Relaxed structures: V5S8

In V5S8, one S atom in 16 (site 2 of 3) was replaced by F or Zn. All runs used one cell of 26 atoms, in which the atoms and the lattice relaxed.

F substituting for S (site 2 of 3) in V5S8 (C2/m), 1 in 16, spin-polarized, relaxed in r2SCAN:
26
Lattice="0 -6.8809 0 5.5074 0 -5.8657 5.8108 0 5.8654" pbc="T T T"
S 3.878 0 -3.959
S 4.206 -3.44 -3.871
V 2.731 -4.95 -2.876
V 2.731 -1.931 -2.876
F 7.518 0 -2.05
S 7.206 -3.44 -1.912
S 9.815 -5.208 -1.008
S 4.156 -5.125 -0.973
S 4.156 -1.756 -0.973
S 9.815 -1.673 -1.008
V 2.636 -3.44 -0.144
V 8.32 0 -0.054
V 5.661 -3.44 -0.045
V 11.263 0 -0.004
V 8.617 -3.44 0.11
V 2.966 0 0.236
S 1.403 -5.218 1.019
S 7.084 -5.113 0.987
S 7.084 -1.768 0.987
S 1.403 -1.663 1.019
S 4.133 -3.44 1.863
S 4.419 0 1.976
V 2.932 -5.24 2.808
V 2.932 -1.641 2.808
S 7.029 -3.44 3.899
S 7.387 0 4.037

F substituting for S (site 2 of 3) in V5S8 (C2/m), 1 in 16, spin-polarized, relaxed in PBEsol:
26
Lattice="0 -6.4202 0 5.4818 0 -5.5563 5.8057 0 5.5767" pbc="T T T"
S 4.313 -3.21 -3.731
S 4.075 0 -3.638
F 7.328 0 -1.883
S 7.243 -3.21 -1.808
S 4.167 -4.826 -0.98
S 4.167 -1.594 -0.98
S 9.749 -4.865 -0.934
S 9.749 -1.555 -0.934
V 2.735 -3.21 -0.204
V 5.643 -3.21 -0.073
V 8.503 -3.21 0.268
V 2.849 0 0.293
V 8.446 0 0.28
S 1.337 -4.798 0.976
S 6.958 -4.82 1.004
S 1.337 -1.622 0.976
S 6.958 -1.6 1.004
S 4.119 -3.21 1.804
S 4.519 0 1.814
V 2.919 -5.071 2.613
V 2.919 -1.349 2.613
V 8.517 -4.561 2.723
V 8.517 -1.859 2.723
S 6.968 -3.21 3.73
S 7.383 0 3.792
V 5.803 0 5.513

F substituting for S (site 2 of 3) in V5S8 (C2/m), 1 in 16, spin-polarized, relaxed in HSE12:
26
Lattice="0 -6.916 0 5.5002 0 -5.9379 5.8522 0 5.9836" pbc="T T T"
V 5.503 0 -5.906
S 4.149 -3.458 -3.953
S 3.868 0 -4.028
F 7.517 0 -1.954
S 7.198 -3.458 -1.881
S 9.872 -5.274 -0.967
S 4.155 -5.094 -1.034
S 4.155 -1.823 -1.034
S 9.872 -1.642 -0.967
V 2.581 -3.458 -0.022
V 5.645 -3.458 0.005
V 8.302 0 -0.019
V 8.72 -3.458 0.067
V 3.062 0 0.069
S 7.126 -5.111 1.027
S 7.126 -1.805 1.027
S 1.46 -5.279 1.073
S 1.46 -1.637 1.073
S 4.111 -3.458 1.89
S 4.344 0 2.034
V 2.955 -5.295 2.977
V 8.552 -4.986 3.003
V 8.552 -1.93 3.003
V 2.955 -1.621 2.977
S 7.119 -3.458 3.995
S 7.398 0 4.1

Zn substituting for S (site 2 of 3) in V5S8 (C2/m), 1 in 16, spin-polarized, relaxed in PBEsol:
26
Lattice="0 -6.3769 0 5.5222 0 -5.6881 5.6895 0 5.5525" pbc="T T T"
S 4.333 -3.188 -3.793
S 4.32 0 -3.72
Zn 6.46 0 -1.961
S 7.088 -3.188 -1.932
S 9.667 -4.8 -1.101
S 9.667 -1.577 -1.101
S 4.124 -4.801 -1.016
S 4.124 -1.576 -1.016
V 5.602 -3.188 -0.142
V 8.454 0 0.133
V 2.79 -3.188 0.193
V 8.408 -3.188 0.172
V 2.807 0 0.276
S 6.912 -4.84 0.822
S 6.912 -1.537 0.822
S 1.29 -4.75 0.95
S 1.29 -1.627 0.95
S 4.405 -3.188 1.857
S 4.373 0 1.903
V 2.919 -4.722 2.539
V 8.494 -4.701 2.472
V 2.919 -1.655 2.539
V 8.494 -1.676 2.472
S 7.194 -3.188 3.671
S 7.268 0 3.712
V 5.689 0 5.397

Zn substituting for S (site 2 of 3) in V5S8 (C2/m), 1 in 16, spin-polarized, relaxed in HSE06 (doubtful):
26
Lattice="0 -6.8867 0 5.4755 0 -5.9593 5.7962 0 5.9686" pbc="T T T"
S 4.008 0 -3.999
S 4.231 -3.443 -3.94
V 2.772 -4.963 -3.004
V 2.772 -1.924 -3.004
Zn 6.11 0 -1.987
S 7.163 -3.443 -1.897
S 9.777 -5.224 -1.043
S 4.287 -5.144 -1.032
S 4.287 -1.743 -1.032
S 9.777 -1.662 -1.043
V 2.656 -3.443 -0.045
V 5.706 -3.443 0.041
V 8.378 0 -0.005
V 8.68 -3.443 0.057
V 2.989 0 0.116
S 1.461 -5.213 1.027
S 1.461 -1.674 1.027
S 7.126 -5.109 1.055
S 7.126 -1.777 1.055
S 4.124 -3.443 1.891
S 4.327 0 2.068
V 2.904 -5.267 2.91
V 2.904 -1.62 2.91
S 7.137 -3.443 3.995
S 7.44 0 4.041
V 5.817 0 5.913
